Relaxed structures: Cu6Zn

Biaxial strain was applied to Cu6Zn in the (0001) plane. Positive strain is tensile. Indices refer to the conventional cell of the ordered crystal (R-3m). On the cubic axes of the simpler crystal in which Cu and Zn aren't told apart, (0001) is of the type {111}. The atoms and the rest of the lattice relaxed, so that the only stress is the imposed one.

Cu6Zn (R-3m), -1.5% biaxial strain in the (0001) plane, relaxed in PBEsol (VASP):
{"group": "R-3m", "cell": {"a": 2.515, "c": 43.831}, "sites": [["Cu", "6c", 0, 0, 0.0706], ["Cu", "6c", 0, 0, 0.2158], ["Cu", "6c", 0, 0, 0.3568], ["Zn", "3b", 0, 0, 0.5]]}

Cu6Zn (R-3m), +1.5% biaxial strain in the (0001) plane, relaxed in PBEsol (VASP):
{"group": "R-3m", "cell": {"a": 2.591, "c": 42.898}, "sites": [["Cu", "6c", 0, 0, 0.0706], ["Cu", "6c", 0, 0, 0.2157], ["Cu", "6c", 0, 0, 0.3568], ["Zn", "3b", 0, 0, 0.5]]}

Cu6Zn (R-3m), +3% biaxial strain in the (0001) plane, relaxed in PBEsol (VASP):
{"group": "R-3m", "cell": {"a": 2.629, "c": 42.468}, "sites": [["Cu", "6c", 0, 0, 0.0706], ["Cu", "6c", 0, 0, 0.2157], ["Cu", "6c", 0, 0, 0.3568], ["Zn", "3b", 0, 0, 0.5]]}

Cu6Zn (R-3m), +3% biaxial strain in the (0001) plane, other dimensions held, relaxed in PBEsol (VASP):
{"group": "R-3m", "cell": {"a": 2.629, "c": 43.341}, "sites": [["Cu", "6c", 0, 0, 0.0705], ["Cu", "6c", 0, 0, 0.2158], ["Cu", "6c", 0, 0, 0.3568], ["Zn", "3b", 0, 0, 0.5]]}
